YLuGe2 (Pmma)

This crystal was modelled from YGe (Cmcm) by making a 1 + 1 superlattice of Y and Lu (100) planes.

Method
Structure relaxed by r2SCAN in our DFT code. Relaxed separately: the hybrid HSE06 (our DFT code), PBEsol (our DFT code) and the hybrid HSEsol+SOC (our DFT code).

Computing times, on virtual CPUs of a shared AMD EPYC server
Method | k-points | One run
r2SCAN (our DFT code) | 10×9×4 | 1.8 min on 1 CPU
r2SCAN (GPAW) | 10×9×4 | not given
PBEsol (our DFT code) | 10×9×4 | 74 s on 1 CPU
r2SCAN+SOC (our DFT code) | 10×9×4 | 78 s on 4 CPUs
HSE06 (our DFT code) | 10×9×4 | 70 s on 12 CPUs
HSEsol+SOC (our DFT code) | 10×9×4 | 6.2 min on 16 CPUs
One run is the wall time to compute the 8-atom cell from scratch, at fixed geometry with those k-points, plus any analysis of its bands, orbitals and charges, which differs between methods.

HSE06 tends to make a metal's bands too wide and its moments too large, so a GGA is often nearer to measurement. HSEsol+SOC tends to make a metal's bands too wide and its moments too large, so a GGA is often nearer to measurement. HSEsol is HSE06's screened hybrid on PBEsol in place of PBE. The density of states is a broadened average over interpolated bands, and can be 20% or more from the value at the Fermi level itself.

Properties
Property | r2SCAN | HSE06 | PBEsol | HSEsol+SOC
Formation energy (eV/atom) | −0.934 | −0.934 | −0.914 | n/a
Volume per atom (Å³) | 21.87 | 21.96 | 21.24 | 21.30
Bulk modulus (GPa) | n/a | n/a | 90 | n/a
Density of states within 0.4 eV of E_F (states/eV per atom) | 0.44 | 0.37 | 0.48 | 0.37
Shear modulus (GPa) | n/a | n/a | 60 | n/a
Debye temperature from elasticity (K) | n/a | n/a | 326 | n/a

It has no band gap in r2SCAN, and the states at the Fermi level are mainly Lu d and Y d. It has none in HSE06 or HSEsol+SOC either.

Stability
At 0 K, PBEsol finds no imaginary vibration at the zone centre, though the machine-learned potential SevenNet-0 finds almost no stiffness against one strain.

Structure
The crystal is orthorhombic (Pmma). Its primitive cell in extended XYZ format, in Å:
8
Lattice="-3.9124 0 0 0 0 -4.2191 0 -10.5969 0" pbc="T T T"
Ge -0.978 -6.217 0
Ge -0.978 -0.911 -2.11
Ge -2.934 -4.379 0
Ge -2.934 -9.686 -2.11
Lu -0.978 -9.148 0
Lu -2.934 -1.449 0
Y -0.978 -3.818 -2.11
Y -2.934 -6.779 -2.11